Relaxed structures: Ge3Sn

Films of Ge3Sn with (110) faces were cut to different thicknesses. Hydrogen caps every broken bond. The in-plane lattice was held at the bulk's, and all atoms relaxed.

The (110) surface of Ge3Sn (C2/m), 4.0 Å film, hydrogen-capped, relaxed in PBEsol:
18
Lattice="7.2056 0 0 -3.5593 7.168 0 0 0 19.7982" pbc="T T F"
H 2.601 6.608 6.58
H 3.555 0.155 7.23
H -1.758 3.613 7.738
H 1.829 3.319 7.854
Sn 1.469 6.711 7.878
H 1.899 0.301 8.782
Ge 1.185 4.295 8.874
Ge -1.107 3.497 9.141
Ge 6.098 1.082 9.697
Ge 1.108 0.124 10.102
Ge 4.753 4.878 10.657
Ge 2.461 4.08 10.924
H 5.306 0.905 11.016
Sn 2.177 1.664 11.92
H 1.817 5.056 11.945
H -1.801 4.761 12.06
H 3.651 1.051 12.568
H 1.046 1.766 13.218

The (110) surface of Ge3Sn (C2/m), 8.0 Å film, hydrogen-capped, relaxed in PBEsol:
26
Lattice="7.2056 0 0 -3.5593 7.168 0 0 0 23.7775" pbc="T T F"
H 2.615 6.581 6.58
H 3.555 0.161 7.179
H -1.776 3.663 7.81
Sn 1.46 6.725 7.857
H 1.837 3.33 7.952
H 1.901 0.127 8.696
Ge 1.182 4.343 8.934
Ge -1.113 3.509 9.209
Ge 6.091 1.068 9.705
Ge 1.107 0.079 10.033
Ge -2.409 4.877 10.819
Ge 2.418 4.148 11.034
Sn 2.3 1.631 11.763
Sn 4.906 0.781 12.015
Ge 1.228 5.432 12.744
Ge -1.15 4.704 12.958
Ge -1.107 2.333 13.745
Ge 1.114 1.344 14.073
Ge -2.446 6.072 14.568
Ge 2.464 5.237 14.843
H 5.305 2.285 15.081
H 1.809 6.25 15.825
Sn 2.187 2.855 15.921
H -1.784 5.917 15.968
H 3.65 2.251 16.599
H 1.032 3 17.197

The (110) surface of Ge3Sn (C2/m), 11.9 Å film, hydrogen-capped, relaxed in PBEsol:
34
Lattice="7.2056 0 0 -3.5593 7.168 0 0 0 27.7569" pbc="T T F"
H 2.607 6.526 6.553
H 3.552 0.129 7.151
Sn 1.461 6.707 7.833
H -1.782 3.717 7.855
H 1.842 3.318 8.033
H 1.901 0.048 8.658
Ge 1.181 4.358 8.985
Ge -1.116 3.519 9.249
Ge 6.104 1.061 9.663
Ge 1.112 0.06 9.999
Ge -2.417 4.884 10.871
Ge 2.408 4.159 11.095
Sn 2.309 1.611 11.722
Sn 4.917 0.782 11.971
Ge 1.226 5.467 12.806
Ge -1.162 4.714 13.027
Ge -1.11 2.307 13.734
Ge 1.11 1.312 14.023
Ge -2.397 6.072 14.73
Ge 2.42 5.319 14.951
Sn 2.288 2.837 15.786
Sn 4.897 2.008 16.035
Ge 1.238 6.627 16.662
Ge -1.143 5.903 16.886
Ge -1.112 3.558 17.758
Ge 1.102 2.557 18.094
Ge 1.116 0.099 18.508
Ge 2.465 6.429 18.772
H 5.304 3.571 19.099
H 5.364 0.3 19.724
Sn 2.186 4.079 19.924
H -1.777 7.069 19.902
H 3.653 3.49 20.606
H 1.039 4.261 21.204
